Relaxed structures: Ru5Rh

Biaxial strain was applied to Ru5Rh in the (001) plane. Positive strain is tensile. Indices refer to the conventional cell of the ordered crystal (C2/m). On the cubic axes of the simpler crystal in which Ru and Rh aren't told apart, (001) is of the type {111}. The atoms and the rest of the lattice relaxed, so that the only stress is the imposed one.

Ru5Rh (C2/m), relaxed in r2SCAN (VASP):
{"group": "C2/m", "cell": {"a": 13.934, "b": 2.68, "c": 4.645, "beta": 109.46}, "sites": [["Rh", "2b", 0, 0.5, 0], ["Ru", "2c", 0, 0, 0.5], ["Ru", "4i", 0.167, 0.5, 0.5021], ["Ru", "4i", 0.1692, 0, 0]]}

Ru5Rh (C2/m), +0.8% biaxial strain in the (001) plane, relaxed in r2SCAN (VASP):
{"group": "C2/m", "cell": {"a": 13.986, "b": 2.702, "c": 4.633, "beta": 108.95}, "sites": [["Rh", "2b", 0, 0.5, 0], ["Ru", "2c", 0, 0, 0.5], ["Ru", "4i", 0.167, 0.5, 0.8326], ["Ru", "4i", 0.1695, 0, 0.3394]]}

Ru5Rh (C2/m), +0.8% biaxial strain in the (001) plane, relaxed in PBEsol (GPAW):
{"group": "C2/m", "cell": {"a": 13.903, "b": 2.686, "c": 4.607, "beta": 108.95}, "sites": [["Rh", "2b", 0, 0.5, 0], ["Ru", "2c", 0, 0, 0.5], ["Ru", "4i", 0.1671, 0.5, 0.8326], ["Ru", "4i", 0.1693, 0, 0.339]]}

Ru5Rh (C2/m), +1.6% biaxial strain in the (001) plane, relaxed in r2SCAN (VASP):
{"group": "C2/m", "cell": {"a": 14.036, "b": 2.723, "c": 4.622, "beta": 108.43}, "sites": [["Rh", "2b", 0, 0.5, 0], ["Ru", "2c", 0, 0, 0.5], ["Ru", "4i", 0.1669, 0.5, 0.8331], ["Ru", "4i", 0.1697, 0, 0.3404]]}

Ru5Rh (C2/m), +1.6% biaxial strain in the (001) plane, relaxed in PBEsol (GPAW):
{"group": "C2/m", "cell": {"a": 13.953, "b": 2.707, "c": 4.596, "beta": 108.43}, "sites": [["Rh", "2b", 0, 0.5, 0], ["Ru", "2c", 0, 0, 0.5], ["Ru", "4i", 0.167, 0.5, 0.8331], ["Ru", "4i", 0.1695, 0, 0.34]]}

Ru5Rh (C2/m), +2.4% biaxial strain in the (001) plane, relaxed in r2SCAN (VASP):
{"group": "C2/m", "cell": {"a": 14.087, "b": 2.744, "c": 4.611, "beta": 107.91}, "sites": [["Rh", "2b", 0, 0.5, 0], ["Ru", "2c", 0, 0, 0.5], ["Ru", "4i", 0.1669, 0.5, 0.8335], ["Ru", "4i", 0.1701, 0, 0.3416]]}

Ru5Rh (C2/m), +2.4% biaxial strain in the (001) plane, relaxed in PBEsol (GPAW):
{"group": "C2/m", "cell": {"a": 14.004, "b": 2.729, "c": 4.585, "beta": 107.91}, "sites": [["Rh", "2b", 0, 0.5, 0], ["Ru", "2c", 0, 0, 0.5], ["Ru", "4i", 0.167, 0.5, 0.8335], ["Ru", "4i", 0.1698, 0, 0.341]]}

Ru5Rh (C2/m), +2.4% biaxial strain in the (001) plane, other dimensions held, relaxed in r2SCAN (VASP):
{"group": "C2/m", "cell": {"a": 14.139, "b": 2.744, "c": 4.657, "beta": 108.39}, "sites": [["Rh", "2b", 0, 0.5, 0], ["Ru", "2c", 0, 0, 0.5], ["Ru", "4i", 0.167, 0.5, 0.8326], ["Ru", "4i", 0.1701, 0, 0.3416]]}

Ru5Rh (C2/m), +2.4% biaxial strain in the (001) plane, other dimensions held, relaxed in PBEsol (GPAW):
{"group": "C2/m", "cell": {"a": 14.057, "b": 2.729, "c": 4.63, "beta": 108.39}, "sites": [["Rh", "2b", 0, 0.5, 0], ["Ru", "2c", 0, 0, 0.5], ["Ru", "4i", 0.1671, 0.5, 0.8328], ["Ru", "4i", 0.1698, 0, 0.3409]]}
